Computed properties of La2Ni8InGa (P-6m2)

La2Ni8InGa was built from LaNi4Al (P-6m2) by replacing 50% of the Al by Ga in an ordered pattern, then replacing Al by In.

Method
VASP relaxed the cell in PBEsol, with PBE PAW potentials (Ni, Ga_d, In_d, La), a 500 eV cutoff, Gaussian smearing of 0.1 eV. A copy was also relaxed with the machine-learned potential MACE-MPA-0, r2SCAN (our DFT code) and LDA (our DFT code).

Computing times, on virtual CPUs of a shared Intel Xeon (Granite Rapids) server
Method | k-points | One run
PBEsol (VASP) | 7×7×4 | not given
LDA (our DFT code) | 7×7×4 | 47 s on 1 CPU
r2SCAN (our DFT code) | 7×7×4 | 2.2 min on 1 CPU
MACE-MPA-0 | n/a | under 1 s on 1 CPU
One run is the wall time to compute the 12-atom cell from scratch, at fixed geometry with those k-points, plus any analysis of its bands, orbitals and charges, which differs between methods.

The density of states is a broadened average over interpolated bands, and can be 20% or more from the value at the Fermi level itself. The properties listed below are for a state with no moment on Ni. A review of the runs doubts the density of states, as the average over energy may be far from the value at the Fermi level itself, and can even change the other way.

Properties
Property | PBEsol | MACE-MPA-0 | r2SCAN | LDA
Formation energy (eV/atom) | −0.330 | −0.326 | −0.289 | −0.336
Volume per atom (Å³) | 15.08 | 15.64 | 15.40 | 14.58
Bulk modulus (GPa) | n/a | 121 | n/a | n/a
Density of states within 0.4 eV of E_F (states/eV per atom) | 0.71 | n/a | 0.70 | 0.66

It has no band gap in PBEsol, and the states at the Fermi level are mainly Ni d.

Stability
At 0 K, MACE-MPA-0 finds no imaginary vibration in a supercell of 48 atoms.

Structure
data_La2Ni8InGa
_symmetry_space_group_name_H-M 'P-6m2'
_symmetry_Int_Tables_number 187
_cell_length_a 5.181
_cell_length_b 5.181
_cell_length_c 7.785
_cell_angle_alpha 90
_cell_angle_beta 90
_cell_angle_gamma 120
loop_
_atom_site_label
_atom_site_fract_x
_atom_site_fract_y
_atom_site_fract_z
Ga1 0.6667 0.3333 0
In1 0.6667 0.3333 0.5
Ni1 0.3333 0.6667 0
Ni2 0.3333 0.6667 0.5
Ni3 0.014 0.507 0.2417
La1 0 0 0
La2 0 0 0.5